Relaxed structures from a DFT study of As on Si's site in Si3N4 (P63/m)

They can include metastable forms and reference structures, such as a clean host or a free molecule. Learned potentials proposed many of the starting structures, and made any amorphous part.

A periodic cell (AsN96Si71, charge -1), relaxed in r2SCAN:
168
Lattice="0 13.1731 0 11.4083 6.5866 0 -3.8028 6.5866 -11.6244" pbc="T T T"
N -2.288 8.582 -10.895
N 1.026 11.005 -10.899
N 3.791 10.97 -10.899
Si -2.28 11.63 -10.898
Si 5.372 11.649 -10.9
Si 2.419 12.023 -10.899
N -2.312 13.411 -10.899
N 5.074 13.371 -10.899
As 7.458 14.325 -10.898
N 1.346 15.134 -10.896
Si -0.231 15.854 -10.892
N -2.776 17.576 -10.897
N -0.002 17.568 -10.896
N 4.788 17.603 -10.899
N 7.609 17.643 -10.896
Si 1.588 18.241 -10.897
Si -1.378 18.609 -10.895
Si 6.271 18.56 -10.899
N 1.423 19.966 -10.898
N 5.195 21.75 -10.901
Si 3.609 22.427 -10.902
Si -2.416 14.326 -9.455
Si 4.005 17.098 -9.458
N -1.392 6.383 -9.435
Si -1.504 8.124 -9.433
N 0.063 8.798 -9.432
Si 0.212 10.523 -9.445
N -1.36 11.211 -9.445
N 6.228 11.228 -9.447
N 2.377 12.969 -9.441
Si 5.083 14.305 -9.411
Si 2.175 14.693 -9.438
N 6.581 15.156 -9.425
N -1.028 15.373 -9.427
N 3.756 15.383 -9.434
N 2.411 17.79 -9.44
N 6.144 19.558 -9.438
Si 1.417 20.911 -9.443
Si 6.014 21.267 -9.447
N 2.817 21.917 -9.448
N 7.603 21.958 -9.442
Si 7.811 23.672 -9.447
Si 7.402 15.818 -8.061
Si -1.387 5.431 -7.984
N -2.398 8.563 -8.011
Si 3.598 9.251 -7.989
N 1.02 11.001 -7.984
N 3.789 10.964 -7.993
Si -2.224 11.64 -8.016
Si 5.375 11.642 -7.986
Si 2.418 12.018 -7.985
N 5.106 13.346 -7.964
N -2.406 13.373 -7.998
N 1.356 15.137 -7.977
Si -0.222 15.854 -7.974
N 7.593 17.54 -7.992
N -0.006 17.568 -7.975
N 4.816 17.565 -7.997
Si 1.586 18.237 -7.986
Si 6.22 18.592 -8.011
N 1.418 19.962 -7.989
N 5.186 21.743 -7.989
N 8.615 24.175 -7.99
N 6.595 15.324 -6.57
N -1.414 6.379 -6.533
Si 1.379 7.738 -6.536
Si -1.594 8.105 -6.545
N 0 8.779 -6.537
N 2.784 8.753 -6.539
Si 0.2 10.499 -6.542
Si 7.811 10.494 -6.537
N -1.385 11.2 -6.546
N 6.226 11.203 -6.538
N 2.377 12.965 -6.531
Si 5.176 14.322 -6.537
Si 2.202 14.69 -6.528
N -1.028 15.346 -6.523
N 3.794 15.365 -6.53
Si 4.006 17.08 -6.544
N 2.421 17.785 -6.533
N 6.187 19.544 -6.547
Si 8.981 20.906 -6.546
Si 6.012 21.268 -6.544
N 7.601 21.951 -6.54
N -0.009 4.383 -5.078
Si 1.584 5.06 -5.077
Si -1.387 5.426 -5.079
N 1.405 6.787 -5.084
N 5.172 8.552 -5.092
Si 3.588 9.257 -5.087
N 1.01 10.995 -5.086
N 3.796 10.975 -5.088
N 8.617 10.993 -5.083
Si 5.389 11.653 -5.085
Si 2.412 12.015 -5.082
N 5.206 13.376 -5.08
N 1.367 15.142 -5.074
N 8.979 15.14 -5.093
Si -0.223 15.838 -5.059
Si 7.391 15.837 -5.112
N 4.812 17.576 -5.089
N 7.597 17.556 -5.091
Si 9.189 18.235 -5.095
Si 6.215 18.596 -5.096
N 9.006 19.959 -5.093
N -1.012 2.15 -3.599
N 2.42 4.614 -3.626
N 6.181 6.375 -3.644
Si 1.374 7.733 -3.627
Si 6.006 8.099 -3.639
N -0.004 8.779 -3.637
N 2.775 8.761 -3.637
N 7.596 8.777 -3.641
Si 0.203 10.495 -3.633
Si 7.811 10.492 -3.628
N 6.225 11.198 -3.634
N 2.387 12.967 -3.632
N 9.991 12.959 -3.628
Si 5.184 14.328 -3.633
Si 2.207 14.694 -3.624
Si 9.814 14.684 -3.637
N 6.589 15.34 -3.647
N 3.801 15.365 -3.632
Si 4.004 17.085 -3.632
N 10.027 17.789 -3.637
Si 8.979 20.907 -3.639
N -0.013 4.367 -2.179
Si 1.579 5.053 -2.157
Si 6.221 5.43 -2.189
N 1.403 6.787 -2.175
N 5.159 8.549 -2.191
Si 3.582 9.267 -2.187
N 1.009 11.002 -2.18
N 3.797 10.98 -2.192
N 8.619 10.98 -2.176
Si 5.389 11.653 -2.182
Si 2.415 12.017 -2.181
Si 10.024 12.008 -2.163
N 5.221 13.377 -2.181
N 1.403 15.147 -2.157
N 8.989 15.156 -2.191
Si 7.4 15.837 -2.194
N 4.822 17.588 -2.188
N 7.592 17.55 -2.181
Si 9.177 18.227 -2.189
N 8.909 19.932 -2.21
Si -0.204 2.646 -2.108
Si 8.885 7.718 -0.764
Si 4.014 3.936 -0.727
N 2.442 4.625 -0.726
N 6.18 6.382 -0.734
Si 1.387 7.742 -0.717
Si 5.978 8.105 -0.73
N 10.383 8.571 -0.745
N -0.003 8.785 -0.733
N 2.776 8.788 -0.735
N 7.559 8.796 -0.739
Si 0.205 10.499 -0.724
Si 7.808 10.511 -0.715
N 6.214 11.202 -0.729
N 2.41 12.969 -0.732
N 9.947 12.972 -0.736
Si 5.22 14.326 -0.728
Si 2.297 14.711 -0.733
Si 9.816 14.681 -0.732
N 6.62 15.331 -0.732
N 3.864 15.384 -0.738
N 10.03 17.814 -0.727

A periodic cell (AsN96Si71, charge -3), relaxed in r2SCAN:
168
Lattice="0 13.1731 0 11.4083 6.5866 0 -3.8028 6.5866 -11.6244" pbc="T T T"
As -3.708 7.447 -11.357
N -2.249 8.624 -10.866
N 1.027 10.969 -10.903
N 3.791 10.963 -10.898
Si -2.263 11.637 -10.898
Si 5.365 11.684 -10.897
Si 2.411 12.006 -10.9
N -2.292 13.429 -10.897
N 5.03 13.379 -10.899
N 1.332 15.102 -10.909
Si -0.222 15.844 -10.9
N 0.036 17.543 -10.879
N -2.747 17.589 -10.904
N 4.782 17.627 -10.902
N 7.626 17.683 -10.917
Si 1.618 18.24 -10.888
Si -1.316 18.606 -10.905
Si 6.273 18.56 -10.896
N 1.436 19.964 -10.888
N 5.193 21.75 -10.896
Si 3.6 22.421 -10.9
N 6.228 11.224 -9.455
Si -2.409 14.339 -9.456
Si 2.172 14.674 -9.452
N 3.721 15.363 -9.455
Si 7.818 23.691 -9.457
N -1.366 6.379 -9.438
Si -1.561 8.132 -9.425
N 0.044 8.787 -9.398
Si 0.209 10.505 -9.443
N -1.346 11.234 -9.436
N 2.347 12.948 -9.443
Si 5.158 14.377 -9.423
N -1.025 15.385 -9.432
Si 4.048 17.056 -9.448
N 2.441 17.783 -9.436
N 6.154 19.569 -9.435
Si 1.4 20.912 -9.439
Si 6.02 21.273 -9.444
N 2.813 21.912 -9.441
N 7.609 21.972 -9.444
N 6.359 15.467 -9.271
Si -1.374 5.437 -7.991
N -2.43 8.556 -7.98
Si 3.6 9.251 -7.992
N 1.029 10.987 -7.979
N 3.796 10.962 -7.995
Si -2.218 11.654 -8.008
Si 5.381 11.659 -7.997
Si 2.421 12.011 -7.992
N 5.138 13.348 -7.977
N -2.389 13.392 -7.998
N 1.352 15.127 -7.989
Si -0.213 15.859 -7.984
Si 7.352 15.852 -8.05
N 0.009 17.57 -7.973
N 4.789 17.634 -7.977
Si 1.607 18.234 -7.991
Si 6.227 18.602 -8.005
N 1.425 19.96 -7.983
N 5.19 21.746 -7.984
N 8.622 24.184 -7.994
N 7.611 17.58 -7.942
Si 5.213 14.341 -6.563
Si 2.222 14.694 -6.551
N 3.811 15.373 -6.551
N -1.405 6.381 -6.531
Si 1.377 7.739 -6.536
Si -1.606 8.111 -6.54
N -0.001 8.78 -6.522
N 2.788 8.752 -6.537
Si 0.208 10.498 -6.537
Si 7.817 10.504 -6.543
N -1.366 11.216 -6.537
N 6.231 11.201 -6.546
N 2.388 12.966 -6.541
N 6.617 15.341 -6.499
N -1.024 15.359 -6.534
Si 4.016 17.091 -6.544
N 2.422 17.783 -6.525
N 6.199 19.559 -6.534
Si 8.989 20.916 -6.547
Si 6.021 21.276 -6.54
N 7.609 21.961 -6.538
N 0 4.388 -5.08
Si 1.591 5.063 -5.074
Si -1.377 5.432 -5.079
N 1.403 6.79 -5.082
N 5.18 8.556 -5.087
Si 3.596 9.26 -5.09
N 1.023 10.997 -5.081
N 3.805 10.976 -5.099
N 8.625 11.001 -5.088
Si 5.398 11.661 -5.095
Si 2.424 12.023 -5.089
N 5.22 13.379 -5.095
N 1.381 15.14 -5.103
N 8.999 15.153 -5.07
Si -0.208 15.841 -5.077
Si 7.407 15.844 -5.078
N 4.82 17.59 -5.087
N 7.612 17.566 -5.061
Si 9.2 18.245 -5.089
Si 6.227 18.6 -5.092
N 9.014 19.968 -5.095
N 3.823 15.369 -3.666
N -1.015 2.164 -3.637
N 2.434 4.63 -3.627
N 6.185 6.374 -3.637
Si 1.378 7.734 -3.624
Si 6.016 8.096 -3.637
N 0.009 8.791 -3.623
N 2.782 8.754 -3.644
N 7.603 8.78 -3.646
Si 0.216 10.511 -3.623
Si 7.821 10.494 -3.633
N 6.238 11.2 -3.645
N 2.41 12.971 -3.64
N 9.997 12.967 -3.627
Si 5.201 14.328 -3.645
Si 2.226 14.708 -3.644
Si 9.826 14.693 -3.624
N 6.605 15.341 -3.622
Si 4.015 17.086 -3.633
N 10.039 17.803 -3.628
Si 8.989 20.911 -3.633
N -0.012 4.379 -2.197
Si 1.584 5.048 -2.152
Si 6.217 5.42 -2.183
N 1.403 6.791 -2.173
N 5.165 8.531 -2.192
Si 3.597 9.254 -2.196
N 1.033 11.022 -2.176
N 3.829 10.953 -2.231
N 8.622 10.988 -2.182
Si 5.406 11.654 -2.189
Si 2.47 12.012 -2.187
Si 10.029 12.014 -2.158
N 5.245 13.374 -2.199
N 1.419 15.208 -2.231
N 8.994 15.166 -2.18
Si 7.397 15.835 -2.168
N 7.597 17.55 -2.17
N 4.827 17.57 -2.185
Si 9.179 18.242 -2.179
N 8.909 19.942 -2.204
Si -0.208 2.649 -2.139
N 10.358 8.622 -0.786
N 7.55 8.802 -0.75
N 2.65 12.921 -0.75
N 3.81 15.353 -0.776
Si 3.998 3.885 -0.73
N 2.457 4.645 -0.727
N 6.167 6.369 -0.734
Si 1.391 7.749 -0.716
Si 8.903 7.746 -0.736
Si 5.985 8.091 -0.73
N 0.004 8.799 -0.729
N 2.779 8.796 -0.748
Si 0.216 10.519 -0.723
Si 7.817 10.511 -0.712
N 6.223 11.205 -0.735
N 9.944 12.983 -0.737
Si 5.165 14.319 -0.733
Si 2.161 14.631 -0.732
Si 9.821 14.689 -0.724
N 6.599 15.321 -0.721
N 10.03 17.813 -0.722

A periodic cell (AsN96Si71, charge -2, atomic moments summing to 0.6 μB), relaxed in r2SCAN:
168
Lattice="0 13.1731 0 11.4083 6.5866 0 -3.8028 6.5866 -11.6244" pbc="T T T"
N -2.263 8.563 -10.872
N 1.028 10.992 -10.898
N 3.79 10.968 -10.9
Si -2.269 11.638 -10.896
Si 5.367 11.666 -10.901
Si 2.417 12.018 -10.901
N -2.297 13.422 -10.901
N 5.071 13.377 -10.902
N 1.337 15.119 -10.894
Si -0.227 15.853 -10.896
N -2.764 17.583 -10.894
N 0.014 17.561 -10.904
N 4.785 17.617 -10.901
N 7.623 17.666 -10.878
Si 1.602 18.24 -10.903
Si -1.352 18.61 -10.889
Si 6.274 18.558 -10.9
N 1.431 19.966 -10.899
N 5.197 21.75 -10.901
Si 3.609 22.426 -10.902
As 7.581 14.118 -10.651
Si -2.412 14.332 -9.456
Si 4.013 17.097 -9.463
Si -1.504 8.102 -9.423
N 0.07 8.792 -9.407
Si 0.215 10.512 -9.442
N -1.349 11.218 -9.442
N 6.221 11.216 -9.45
N 2.374 12.964 -9.441
Si 5.09 14.321 -9.428
Si 2.178 14.688 -9.443
N 6.566 15.187 -9.409
N -1.026 15.38 -9.429
N 3.752 15.386 -9.434
N 2.419 17.791 -9.441
N -1.284 19.539 -9.421
N 6.144 19.562 -9.435
Si 1.418 20.906 -9.439
Si 6.019 21.27 -9.447
N 2.822 21.913 -9.446
N 7.608 21.966 -9.442
Si 7.814 23.683 -9.446
Si 7.403 15.817 -8.055
Si -1.362 5.427 -7.98
N -2.391 8.565 -7.995
Si 3.601 9.252 -7.991
N 1.025 11 -7.981
N 3.793 10.965 -7.993
Si -2.22 11.642 -8.017
Si 5.378 11.649 -7.992
Si 2.421 12.018 -7.986
N -2.406 13.377 -8
N 5.109 13.351 -7.971
N 1.362 15.129 -7.98
Si -0.212 15.849 -7.98
N 7.599 17.542 -7.981
N 0.011 17.557 -7.966
N 4.821 17.567 -7.997
Si 1.598 18.234 -7.986
Si 6.226 18.594 -8.012
N 1.436 19.96 -7.981
N 5.19 21.746 -7.987
N 8.624 24.187 -7.991
N 6.599 15.326 -6.557
N -1.399 6.381 -6.53
Si 1.386 7.739 -6.533
Si -1.588 8.107 -6.54
N 0.008 8.781 -6.527
N 2.789 8.757 -6.538
Si 0.204 10.501 -6.54
Si 7.816 10.503 -6.54
N -1.379 11.205 -6.545
N 6.228 11.207 -6.542
N 2.382 12.966 -6.531
Si 5.185 14.322 -6.542
Si 2.211 14.691 -6.531
N -1.024 15.345 -6.538
N 3.803 15.365 -6.534
Si 4.016 17.079 -6.544
N 2.433 17.786 -6.532
N 6.191 19.547 -6.545
Si 8.986 20.907 -6.546
Si 6.018 21.272 -6.543
N 7.607 21.958 -6.541
N 0 4.387 -5.09
Si 1.592 5.061 -5.077
Si -1.379 5.429 -5.078
N 1.414 6.789 -5.081
N 5.177 8.555 -5.091
Si 3.593 9.26 -5.088
N 1.013 10.999 -5.084
N 3.799 10.978 -5.092
N 8.62 11.003 -5.087
Si 5.391 11.656 -5.087
Si 2.415 12.019 -5.081
N 5.208 13.378 -5.082
N 1.378 15.146 -5.084
N 8.985 15.144 -5.088
Si -0.214 15.84 -5.079
Si 7.395 15.839 -5.105
N 4.821 17.574 -5.089
N 7.602 17.559 -5.086
Si 9.192 18.243 -5.094
Si 6.22 18.599 -5.093
N 9.005 19.964 -5.092
N 2.429 4.62 -3.628
N 6.181 6.377 -3.642
Si 1.378 7.738 -3.626
Si 6.012 8.103 -3.635
N 0 8.784 -3.634
N 2.775 8.77 -3.64
N 7.6 8.783 -3.64
Si 0.204 10.501 -3.631
Si 7.814 10.499 -3.63
N 6.223 11.196 -3.639
N 2.388 12.971 -3.632
N 9.997 12.967 -3.632
Si 5.183 14.329 -3.632
Si 2.198 14.701 -3.618
Si 9.818 14.688 -3.634
N -1.005 15.335 -3.645
N 6.591 15.339 -3.643
N 3.8 15.365 -3.635
Si 4.008 17.084 -3.632
N 10.029 17.792 -3.637
Si 8.994 20.919 -3.631
N -0.005 4.389 -2.207
Si 1.578 5.058 -2.161
Si 6.223 5.428 -2.187
N 1.415 6.797 -2.175
N 5.154 8.545 -2.192
Si 3.584 9.272 -2.189
N 1.011 11.008 -2.179
N 3.801 10.985 -2.196
N 8.604 11.016 -2.188
Si 5.397 11.652 -2.18
Si 2.419 12.023 -2.178
Si 10.027 12.012 -2.165
N 5.221 13.378 -2.182
N 1.381 15.15 -2.165
N 8.991 15.158 -2.187
Si 7.401 15.838 -2.19
N 7.595 17.549 -2.18
N 4.826 17.58 -2.189
Si 9.178 18.241 -2.187
N 8.917 19.936 -2.21
Si -0.248 2.663 -2.112
Si 8.935 7.77 -0.767
N 10.253 8.752 -0.835
Si 4.011 3.927 -0.728
N 2.446 4.633 -0.73
N 6.164 6.373 -0.734
Si 1.391 7.749 -0.719
Si 5.974 8.098 -0.728
N 0.002 8.794 -0.729
N 2.777 8.797 -0.739
N 7.535 8.785 -0.732
Si 0.207 10.51 -0.719
Si 7.828 10.487 -0.722
N 6.226 11.2 -0.733
N 2.415 12.969 -0.728
N 9.955 12.976 -0.736
Si 5.208 14.328 -0.728
Si 2.257 14.717 -0.729
Si 9.822 14.682 -0.729
N 6.615 15.331 -0.731
N 3.847 15.379 -0.744
N 10.029 17.816 -0.725

A periodic cell (AsN96Si71, atomic moments summing to 0.7 μB), relaxed in r2SCAN:
168
Lattice="0 13.1731 0 11.4083 6.5866 0 -3.8028 6.5866 -11.6244" pbc="T T T"
N -2.408 8.572 -10.9
N 1.015 10.99 -10.901
N 3.805 10.982 -10.895
Si -2.185 11.678 -10.901
Si 5.396 11.67 -10.898
Si 2.416 12.011 -10.901
N -2.377 13.397 -10.905
N 5.229 13.404 -10.9
N 1.355 15.136 -10.906
As 7.263 15.825 -10.9
Si -0.221 15.857 -10.912
N -2.795 17.594 -10.898
N -0.008 17.572 -10.902
N 4.837 17.559 -10.897
N 7.616 17.639 -10.898
Si 1.587 18.242 -10.895
Si -1.391 18.615 -10.899
Si 6.204 18.633 -10.895
N 1.399 19.964 -10.891
N 5.177 21.732 -10.89
Si 3.592 22.436 -10.885
N 2.385 12.96 -9.45
Si -2.421 14.338 -9.451
Si 2.194 14.685 -9.457
N -1.025 15.361 -9.461
N -1.426 6.387 -9.441
Si -1.599 8.113 -9.426
N -0.004 8.78 -9.439
N 2.782 8.756 -9.439
Si 0.209 10.495 -9.445
N -1.373 11.206 -9.448
N 6.224 11.21 -9.439
Si 5.142 14.3 -9.394
N 3.779 15.361 -9.449
Si 4.009 17.073 -9.441
N 2.428 17.79 -9.447
N 6.18 19.56 -9.437
Si 1.377 20.913 -9.44
Si 6.012 21.286 -9.437
N 7.603 21.961 -9.445
Si 7.809 23.679 -9.442
N 6.53 15.273 -9.192
Si -1.385 5.433 -7.989
N -2.413 8.568 -7.961
Si 3.588 9.247 -7.986
N 1.014 10.992 -7.994
N 3.791 10.958 -7.992
Si 5.379 11.633 -7.978
Si -2.215 11.652 -7.996
Si 2.419 12.009 -7.995
N -2.398 13.376 -8.008
N 1.37 15.14 -8.005
Si -0.211 15.851 -8.017
N -0.001 17.567 -8.001
N 4.813 17.586 -7.992
N 7.602 17.56 -7.974
Si 1.592 18.241 -7.993
Si 6.218 18.6 -7.988
N 1.408 19.965 -7.988
N 5.177 21.729 -7.985
N 8.62 24.174 -7.989
N 5.148 13.341 -7.95
Si 7.404 15.841 -7.878
Si 2.219 14.684 -6.559
N -1.021 15.346 -6.578
Si 8.986 20.912 -6.557
N -1.409 6.378 -6.533
Si 1.383 7.737 -6.533
Si -1.583 8.103 -6.516
N 0.006 8.778 -6.527
N 2.786 8.75 -6.534
Si 0.209 10.495 -6.539
Si 7.813 10.495 -6.537
N -1.375 11.2 -6.546
N 6.225 11.19 -6.531
N 2.385 12.959 -6.546
Si 5.184 14.317 -6.513
N 3.808 15.365 -6.546
Si 4.012 17.082 -6.539
N 2.427 17.787 -6.541
N 6.193 19.549 -6.536
Si 6.014 21.274 -6.535
N 7.605 21.952 -6.543
N 6.592 15.329 -6.448
N 0.001 4.385 -5.103
Si 1.592 5.063 -5.089
Si -1.382 5.425 -5.083
N 1.41 6.786 -5.083
N 5.178 8.551 -5.083
Si 3.594 9.255 -5.087
N 1.016 10.994 -5.087
N 3.799 10.97 -5.087
N 8.621 10.997 -5.086
Si 5.39 11.645 -5.077
Si 2.419 12.012 -5.092
N 5.204 13.366 -5.063
N 1.386 15.143 -5.113
N 8.992 15.142 -5.062
Si -0.202 15.841 -5.143
N 4.819 17.581 -5.087
N 7.605 17.556 -5.068
Si 9.196 18.233 -5.092
Si 6.223 18.598 -5.084
N 9.009 19.955 -5.113
Si 7.404 15.839 -5.028
Si 2.221 14.689 -3.659
N -1.017 15.333 -3.724
Si 8.984 20.906 -3.663
N 2.427 4.615 -3.635
N 6.188 6.374 -3.633
Si 1.384 7.738 -3.633
Si 6.014 8.099 -3.632
N 0.005 8.777 -3.624
N 2.782 8.761 -3.637
N 7.605 8.779 -3.637
Si 0.209 10.495 -3.634
Si 7.813 10.496 -3.634
N 6.226 11.197 -3.625
N 2.392 12.964 -3.642
N 9.999 12.961 -3.629
Si 5.185 14.321 -3.619
Si 9.824 14.686 -3.616
N 6.59 15.333 -3.595
N 3.809 15.366 -3.642
Si 4.012 17.082 -3.635
N 10.031 17.78 -3.639
Si -0.202 2.668 -2.295
N -0.003 4.386 -2.197
Si 1.589 5.066 -2.184
Si 6.223 5.423 -2.182
N 1.409 6.791 -2.179
N 5.169 8.552 -2.185
Si 3.59 9.265 -2.189
N 1.015 11 -2.182
N 3.8 10.981 -2.182
N 8.615 10.998 -2.18
Si 5.394 11.652 -2.173
Si 2.417 12.021 -2.185
Si 10.021 12.011 -2.179
N 5.208 13.375 -2.166
N 8.983 15.144 -2.168
N 1.388 15.154 -2.214
Si 7.393 15.834 -2.153
N 7.596 17.545 -2.17
N 4.819 17.58 -2.182
Si 9.183 18.222 -2.192
N 8.953 19.931 -2.225
N 10.329 8.692 -0.98
Si 8.943 7.714 -0.78
Si 4.012 3.909 -0.732
N 2.43 4.62 -0.73
N 6.188 6.374 -0.729
Si 1.383 7.751 -0.735
Si 5.994 8.098 -0.73
N -0.001 8.787 -0.724
N 2.778 8.775 -0.74
N 7.58 8.774 -0.73
Si 0.204 10.506 -0.729
Si 7.811 10.486 -0.73
N 6.23 11.203 -0.719
N 2.377 12.973 -0.732
N 9.984 12.973 -0.729
Si 5.18 14.326 -0.717
Si 2.205 14.699 -0.749
Si 9.817 14.699 -0.719
N 6.585 15.341 -0.705
N 3.799 15.367 -0.732
N 10.027 17.797 -0.731

A periodic cell (AsN96Si71, charge -5), relaxed in r2SCAN:
168
Lattice="0 13.1731 0 11.4083 6.5866 0 -3.8028 6.5866 -11.6244" pbc="T T T"
As -3.514 6.921 -10.873
N -2.251 8.485 -10.9
N 1.032 10.995 -10.895
N 3.794 10.964 -10.898
Si -2.26 11.647 -10.891
Si 5.374 11.688 -10.901
Si 2.428 12.021 -10.899
N -2.276 13.433 -10.894
N 5.003 13.376 -10.9
N 1.282 15.13 -10.899
Si -0.275 15.936 -10.898
N -2.706 17.356 -10.898
N -0.064 17.627 -10.9
N 4.763 17.639 -10.9
N 7.636 17.695 -10.883
Si 1.548 18.23 -10.898
Si 6.262 18.537 -10.893
Si -1.575 18.788 -10.894
N 1.474 19.974 -10.9
N 5.184 21.73 -10.894
Si 3.599 22.423 -10.895
N 6.212 11.163 -9.456
Si 2.157 14.691 -9.463
N 3.714 15.356 -9.451
Si 4.043 17.048 -9.453
Si 7.823 23.65 -9.456
Si -1.551 8.085 -9.427
N 0.051 8.808 -9.394
Si 0.215 10.509 -9.441
N -1.342 11.237 -9.432
N 2.339 12.959 -9.444
Si -2.403 14.336 -9.445
Si 5.176 14.381 -9.449
N -1.027 15.383 -9.416
N 2.412 17.765 -9.446
N 6.14 19.555 -9.432
Si 1.38 20.898 -9.439
Si 6.008 21.255 -9.439
N 2.801 21.92 -9.44
N 7.594 21.932 -9.406
N 6.297 15.544 -9.251
N -1.076 19.58 -9.326
Si 7.353 15.859 -8.064
Si -1.318 5.434 -7.978
N -2.424 8.579 -7.988
Si 3.594 9.256 -7.996
N 1.029 10.997 -7.973
N 3.796 10.969 -7.997
Si -2.219 11.65 -8.002
Si 5.389 11.655 -8.01
Si 2.422 12.02 -7.998
N 5.159 13.349 -7.991
N -2.378 13.387 -7.983
N 1.356 15.113 -7.979
Si -0.207 15.845 -7.977
N 4.768 17.652 -7.97
Si 1.616 18.227 -7.993
Si 6.217 18.599 -8.003
N 1.487 19.959 -7.967
N 5.179 21.737 -7.976
N 8.643 24.188 -8.002
N 0.033 17.54 -7.922
N 7.607 17.587 -7.927
Si -1.605 8.105 -6.553
Si 7.83 10.513 -6.555
N 6.235 11.199 -6.553
Si 5.227 14.342 -6.579
N -1.4 6.378 -6.51
Si 1.392 7.736 -6.534
N 0.005 8.772 -6.525
N 2.789 8.767 -6.533
Si 0.208 10.492 -6.537
N -1.364 11.216 -6.53
N 2.394 12.967 -6.544
Si 2.233 14.696 -6.548
N -1.016 15.348 -6.528
N 6.627 15.343 -6.503
N 3.824 15.372 -6.547
Si 4.018 17.092 -6.539
N 2.427 17.774 -6.516
N 6.2 19.561 -6.529
Si 8.995 20.915 -6.531
Si 6.024 21.281 -6.537
N 7.614 21.965 -6.532
N 0.003 4.389 -5.079
Si 1.593 5.058 -5.073
Si -1.375 5.432 -5.068
N 1.419 6.788 -5.078
N 5.187 8.559 -5.081
Si 3.602 9.266 -5.09
N 1.023 10.994 -5.083
N 3.807 10.981 -5.114
N 8.623 11.007 -5.091
Si 5.399 11.664 -5.103
Si 2.423 12.02 -5.099
N 5.227 13.385 -5.103
N 1.398 15.148 -5.098
N 9.004 15.154 -5.075
Si -0.196 15.839 -5.079
Si 7.414 15.848 -5.084
N 4.827 17.587 -5.08
N 7.618 17.57 -5.059
Si 9.205 18.252 -5.079
Si 6.234 18.604 -5.086
N 9.017 19.973 -5.075
N 2.784 8.763 -3.651
N 6.223 11.188 -3.659
N 2.399 12.964 -3.661
N -0.984 15.336 -3.659
N 2.438 4.621 -3.625
N 6.195 6.381 -3.637
Si 1.387 7.738 -3.624
Si 6.03 8.106 -3.625
N 0.013 8.789 -3.63
N 7.618 8.786 -3.633
Si 0.223 10.51 -3.616
Si 7.815 10.506 -3.634
N 10.006 12.973 -3.625
Si 5.204 14.328 -3.646
Si 2.202 14.694 -3.62
Si 9.829 14.693 -3.627
N 3.811 15.361 -3.647
N 6.599 15.358 -3.63
Si 4.016 17.08 -3.628
N 10.043 17.793 -3.626
Si 9.022 20.926 -3.598
N 3.832 10.956 -2.257
N 0.001 4.409 -2.222
Si 1.584 5.057 -2.155
Si 6.227 5.435 -2.178
N 1.431 6.796 -2.178
N 5.153 8.525 -2.195
Si 3.593 9.262 -2.195
N 1.037 11.011 -2.17
N 8.57 11.06 -2.201
Si 5.415 11.646 -2.182
Si 2.478 12.021 -2.191
Si 10.02 12.009 -2.158
N 5.285 13.375 -2.207
N 1.379 15.16 -2.183
N 8.986 15.153 -2.186
Si 7.4 15.843 -2.172
N 4.832 17.588 -2.191
N 7.6 17.557 -2.175
Si 9.192 18.243 -2.168
N 8.953 19.935 -2.185
Si -0.253 2.679 -2.1
N 10.114 8.938 -0.906
N -0.012 8.757 -0.758
N 2.774 8.797 -0.758
N 2.704 12.992 -0.841
N 3.857 15.394 -0.776
Si 4.019 3.924 -0.725
N 2.459 4.646 -0.725
N 6.142 6.374 -0.73
Si 1.399 7.749 -0.717
Si 8.973 7.793 -0.726
Si 5.958 8.105 -0.711
N 7.515 8.772 -0.727
Si 0.216 10.477 -0.715
Si 7.838 10.465 -0.719
N 6.21 11.179 -0.729
N 9.945 12.966 -0.729
Si 5.19 14.314 -0.735
Si 2.257 14.676 -0.745
Si 9.81 14.668 -0.725
N 6.608 15.335 -0.726
N 10.014 17.75 -0.721
